Computed properties of Hg3Zn3Se4Te2 (P3m1)

Hg3Zn3Se4Te2 was built from Cd3Zn3Se4Te2 (P3m1; itself made from ZnSe by substitution) by replacing Cd by Hg.

We optimised the atoms and lattice with plane-wave r2SCAN in VASP, keeping the symmetry. For comparison we relaxed it with PBEsol (VASP), the machine-learned potential PET-OMat-S and OFR2 (VASP).

Computing times, on virtual CPUs of a shared Intel Xeon server
Method | k-points | One run
r2SCAN (VASP) | 7×7×1 | not given
r2SCAN (GPAW) | 7×7×1 | 3.5 min on 8 CPUs
PBEsol (VASP) | 7×7×1 | not given
OFR2 (VASP) | 7×7×1 | not given
TASK (GPAW) | 7×7×1 | 5.1 min on 2 CPUs
HSE03 (VASP) | 4×4×1 | not given
PET-OMat-S | n/a | under 1 s on 1 CPU
One run is the wall time to compute the 12-atom cell from scratch, at fixed geometry with those k-points, plus any analysis of its bands, orbitals and charges, which differs between methods.

OFR2 is an orbital-free form of r2SCAN, made for metals, which takes the density's Laplacian in place of the kinetic energy density.

data_Hg3Zn3Se4Te2
_symmetry_space_group_name_H-M 'P3m1'
_symmetry_Int_Tables_number 156
_cell_length_a 4.281
_cell_length_b 4.281
_cell_length_c 21.148
_cell_angle_alpha 90
_cell_angle_beta 90
_cell_angle_gamma 120
loop_
_atom_site_label
_atom_site_fract_x
_atom_site_fract_y
_atom_site_fract_z
Zn1 0 0 0.001
Zn2 0.6667 0.3333 0.321
Zn3 0.3333 0.6667 0.6806
Se1 0.3333 0.6667 0.0327
Se2 0.6667 0.3333 0.206
Se3 0.6667 0.3333 0.7124
Se4 0 0 0.8854
Hg1 0.3333 0.6667 0.1584
Hg2 0 0 0.4949
Hg3 0.6667 0.3333 0.8387
Te1 0 0 0.3637
Te2 0.3333 0.6667 0.5554

Formation energy (eV/atom): r2SCAN gives −0.441, PBEsol gives −0.336, PET-OMat-S gives −0.364, OFR2 gives −0.389
Volume per atom (Å³): r2SCAN gives 27.97, PBEsol gives 27.40, PET-OMat-S gives 29.05, OFR2 gives 27.38
Bulk modulus (GPa): PET-OMat-S gives 42

It has no band gap in r2SCAN.

At 0 K, PET-OMat-S finds no imaginary vibration in a supercell of 48 atoms.